Trigonal In4BNP4 from first principles

In4BNP4 was derived from Ga4BNP4 (R3m; itself made from GaP by substitution) by replacing Ga by In.

We optimised the atoms and lattice with plane-wave r2SCAN in our DFT code, keeping the symmetry. For comparison we relaxed it with the hybrid HISS (our DFT code), PBEsol (our DFT code) and the machine-learned potential PET-OMAD-S.

Computing times, on virtual CPUs of a shared AMD EPYC server
Method | k-points | One run
r2SCAN (our DFT code) | 10×10×10 | 4 min on 1 CPU
PBEsol (our DFT code) | 10×10×10 | 1.9 min on 1 CPU
TPSS (VASP) | 10×10×10 | not given
TM (VASP) | 10×10×10 | not given
HSE06 (our DFT code) | 10×10×10 | 1.7 min on 16 CPUs
HISS (our DFT code) | 10×10×10 | 92 s on 16 CPUs
PET-OMAD-S | n/a | under 1 s on 1 CPU
One run is the wall time to compute the 10-atom cell from scratch, at fixed geometry with those k-points, plus any analysis of its bands, orbitals and charges, which differs between methods.

The formation energy's elemental references include orthorhombic P. HISS is a doubly range-separated hybrid on PBE, with exact exchange only at middle range.

data_In4BNP4
_symmetry_space_group_name_H-M 'R3m'
_symmetry_Int_Tables_number 160
_cell_length_a 3.862
_cell_length_b 3.862
_cell_length_c 48.216
_cell_angle_alpha 90
_cell_angle_beta 90
_cell_angle_gamma 120
loop_
_atom_site_label
_atom_site_fract_x
_atom_site_fract_y
_atom_site_fract_z
B1 0 0 0.9988
N1 0 0 0.254
P1 0 0 0.0391
P2 0 0 0.4463
P3 0 0 0.8537
P4 0 0 0.653
In1 0 0 0.3943
In2 0 0 0.8018
In3 0 0 0.2092
In4 0 0 0.5998

B has 4 P at 1.94 to 2.31 Å.

At 0 K, r2SCAN finds no imaginary vibration at the zone centre.

Property | Method and value
Band gap (eV) | r2SCAN gives 0.00, HISS gives 0.41, PBEsol gives 0.00
Formation energy (eV/atom) | r2SCAN gives −0.014, PBEsol gives 0.095, PET-OMAD-S gives 0.088
Volume per atom (Å³) | r2SCAN gives 20.76, HISS gives 20.23, PBEsol gives 20.42, PET-OMAD-S gives 20.42
Bulk modulus (GPa) | PET-OMAD-S gives 80
Harmonic-mean electron mass (m_e) | HISS gives 0.129
Harmonic-mean hole mass (m_e) | HISS gives 0.21
Highest TO phonon at Γ (cm⁻¹) | r2SCAN gives 710, PBEsol gives 702, PET-OMAD-S gives 698

It has no band gap in r2SCAN.